Relaxed structures: Nb3MoRu2

In Nb3MoRu2, every Nb atom was replaced by Hf or W. Each began in the structure of Nb3MoRu2, and the atoms and the lattice relaxed within its symmetry.

Nb3MoRu2 (P4/mmm), relaxed in TM (VASP):
{"group": "P4/mmm", "cell": {"a": 3.18, "c": 9.481}, "sites": [["Mo", "1d", 0.5, 0.5, 0.5], ["Nb", "1a", 0, 0, 0], ["Nb", "2g", 0, 0, 0.3362], ["Ru", "2h", 0.5, 0.5, 0.1621]]}

Nb3MoRu2 (P4/mmm), relaxed in SCAN (VASP):
{"group": "P4/mmm", "cell": {"a": 3.187, "c": 9.489}, "sites": [["Mo", "1d", 0.5, 0.5, 0.5], ["Nb", "1a", 0, 0, 0], ["Nb", "2g", 0, 0, 0.336], ["Ru", "2h", 0.5, 0.5, 0.1606]]}

Nb3MoRu2 (P4/mmm), relaxed in HSE06 (our DFT code):
{"group": "P4/mmm", "cell": {"a": 3.168, "c": 9.502}, "sites": [["Mo", "1d", 0.5, 0.5, 0.5], ["Nb", "1a", 0, 0, 0], ["Nb", "2g", 0, 0, 0.3385], ["Ru", "2h", 0.5, 0.5, 0.1597]]}

Nb3MoRu2 (P4/mmm), relaxed in HSE12s (our DFT code):
{"group": "P4/mmm", "cell": {"a": 3.162, "c": 9.489}, "sites": [["Mo", "1d", 0.5, 0.5, 0.5], ["Nb", "1a", 0, 0, 0], ["Nb", "2g", 0, 0, 0.3382], ["Ru", "2h", 0.5, 0.5, 0.1602]]}

Nb3MoRu2 (P4/mmm), relaxed in WC (SIESTA):
{"group": "P4/mmm", "cell": {"a": 3.179, "c": 9.455}, "sites": [["Mo", "1d", 0.5, 0.5, 0.5], ["Nb", "1a", 0, 0, 0], ["Nb", "2g", 0, 0, 0.3361], ["Ru", "2h", 0.5, 0.5, 0.1617]]}

Hf3MoRu2 (P4/mmm), relaxed in TM (VASP):
{"group": "P4/mmm", "cell": {"a": 3.229, "c": 9.814}, "sites": [["Hf", "1a", 0, 0, 0], ["Hf", "2g", 0, 0, 0.3284], ["Mo", "1d", 0.5, 0.5, 0.5], ["Ru", "2h", 0.5, 0.5, 0.1621]]}

Hf3MoRu2 (P4/mmm), relaxed in SCAN (VASP):
{"group": "P4/mmm", "cell": {"a": 3.216, "c": 9.763}, "sites": [["Hf", "1a", 0, 0, 0], ["Hf", "2g", 0, 0, 0.3283], ["Mo", "1d", 0.5, 0.5, 0.5], ["Ru", "2h", 0.5, 0.5, 0.1621]]}

Hf3MoRu2 (P4/mmm), relaxed in HSE06 (our DFT code):
{"group": "P4/mmm", "cell": {"a": 3.236, "c": 9.884}, "sites": [["Hf", "1a", 0, 0, 0], ["Hf", "2g", 0, 0, 0.3286], ["Mo", "1d", 0.5, 0.5, 0.5], ["Ru", "2h", 0.5, 0.5, 0.1617]]}

Hf3MoRu2 (P4/mmm), relaxed in HSE12s (our DFT code):
{"group": "P4/mmm", "cell": {"a": 3.233, "c": 9.88}, "sites": [["Hf", "1a", 0, 0, 0], ["Hf", "2g", 0, 0, 0.3286], ["Mo", "1d", 0.5, 0.5, 0.5], ["Ru", "2h", 0.5, 0.5, 0.1613]]}

Hf3MoRu2 (P4/mmm), relaxed in WC (SIESTA):
{"group": "P4/mmm", "cell": {"a": 3.227, "c": 9.793}, "sites": [["Hf", "1a", 0, 0, 0], ["Hf", "2g", 0, 0, 0.329], ["Mo", "1d", 0.5, 0.5, 0.5], ["Ru", "2h", 0.5, 0.5, 0.1624]]}

W3MoRu2 (P4/mmm), unstable to distortion according to a learned potential, relaxed in PBEsol (our DFT code):
{"group": "P4/mmm", "cell": {"a": 3.19, "c": 8.833}, "sites": [["Mo", "1d", 0.5, 0.5, 0.5], ["Ru", "2h", 0.5, 0.5, 0.1577], ["W", "1a", 0, 0, 0], ["W", "2g", 0, 0, 0.3292]]}

W3MoRu2 (P4/mmm), unstable to distortion according to a learned potential, relaxed in TM (VASP):
{"group": "P4/mmm", "cell": {"a": 3.2, "c": 8.9}, "sites": [["Mo", "1d", 0.5, 0.5, 0.5], ["Ru", "2h", 0.5, 0.5, 0.1578], ["W", "1a", 0, 0, 0], ["W", "2g", 0, 0, 0.3296]]}

W3MoRu2 (P4/mmm), unstable to distortion according to a learned potential, relaxed in SCAN (VASP):
{"group": "P4/mmm", "cell": {"a": 3.177, "c": 8.807}, "sites": [["Mo", "1d", 0.5, 0.5, 0.5], ["Ru", "2h", 0.5, 0.5, 0.1561], ["W", "1a", 0, 0, 0], ["W", "2g", 0, 0, 0.3276]]}

W3MoRu2 (P4/mmm), unstable to distortion according to a learned potential, relaxed in HSE06 (our DFT code):
{"group": "P4/mmm", "cell": {"a": 3.205, "c": 8.781}, "sites": [["Mo", "1d", 0.5, 0.5, 0.5], ["Ru", "2h", 0.5, 0.5, 0.1552], ["W", "1a", 0, 0, 0], ["W", "2g", 0, 0, 0.3294]]}

W3MoRu2 (P4/mmm), unstable to distortion according to a learned potential, relaxed in HSE12s (our DFT code):
{"group": "P4/mmm", "cell": {"a": 3.195, "c": 8.776}, "sites": [["Mo", "1d", 0.5, 0.5, 0.5], ["Ru", "2h", 0.5, 0.5, 0.1554], ["W", "1a", 0, 0, 0], ["W", "2g", 0, 0, 0.3296]]}

W3MoRu2 (P4/mmm), held on the lattice of Nb3MoRu2, relaxed in r2SCAN (our DFT code):
{"group": "P4/mmm", "cell": {"a": 3.187, "c": 9.504}, "sites": [["Mo", "1d", 0.5, 0.5, 0.5], ["Ru", "2h", 0.5, 0.5, 0.1561], ["W", "1a", 0, 0, 0], ["W", "2g", 0, 0, 0.3343]]}

W3MoRu2 (P4/mmm), held on the lattice of Nb3MoRu2, relaxed in PBEsol (our DFT code):
{"group": "P4/mmm", "cell": {"a": 3.168, "c": 9.421}, "sites": [["Mo", "1d", 0.5, 0.5, 0.5], ["Ru", "2h", 0.5, 0.5, 0.1582], ["W", "1a", 0, 0, 0], ["W", "2g", 0, 0, 0.3341]]}

W3MoRu2 (P4/mmm), held on the lattice of Nb3MoRu2, relaxed in TM (VASP):
{"group": "P4/mmm", "cell": {"a": 3.18, "c": 9.482}, "sites": [["Mo", "1d", 0.5, 0.5, 0.5], ["Ru", "2h", 0.5, 0.5, 0.1588], ["W", "1a", 0, 0, 0], ["W", "2g", 0, 0, 0.3341]]}

W3MoRu2 (P4/mmm), held on the lattice of Nb3MoRu2, relaxed in SCAN (VASP):
{"group": "P4/mmm", "cell": {"a": 3.187, "c": 9.489}, "sites": [["Mo", "1d", 0.5, 0.5, 0.5], ["Ru", "2h", 0.5, 0.5, 0.152], ["W", "1a", 0, 0, 0], ["W", "2g", 0, 0, 0.3341]]}

W3MoRu2 (P4/mmm), held on the lattice of Nb3MoRu2, relaxed in HSE06 (our DFT code):
{"group": "P4/mmm", "cell": {"a": 3.168, "c": 9.496}, "sites": [["Mo", "1d", 0.5, 0.5, 0.5], ["Ru", "2h", 0.5, 0.5, 0.1522], ["W", "1a", 0, 0, 0], ["W", "2g", 0, 0, 0.3361]]}

W3MoRu2 (P4/mmm), held on the lattice of Nb3MoRu2, relaxed in HSE12s (our DFT code):
{"group": "P4/mmm", "cell": {"a": 3.162, "c": 9.488}, "sites": [["Mo", "1d", 0.5, 0.5, 0.5], ["Ru", "2h", 0.5, 0.5, 0.1523], ["W", "1a", 0, 0, 0], ["W", "2g", 0, 0, 0.3359]]}
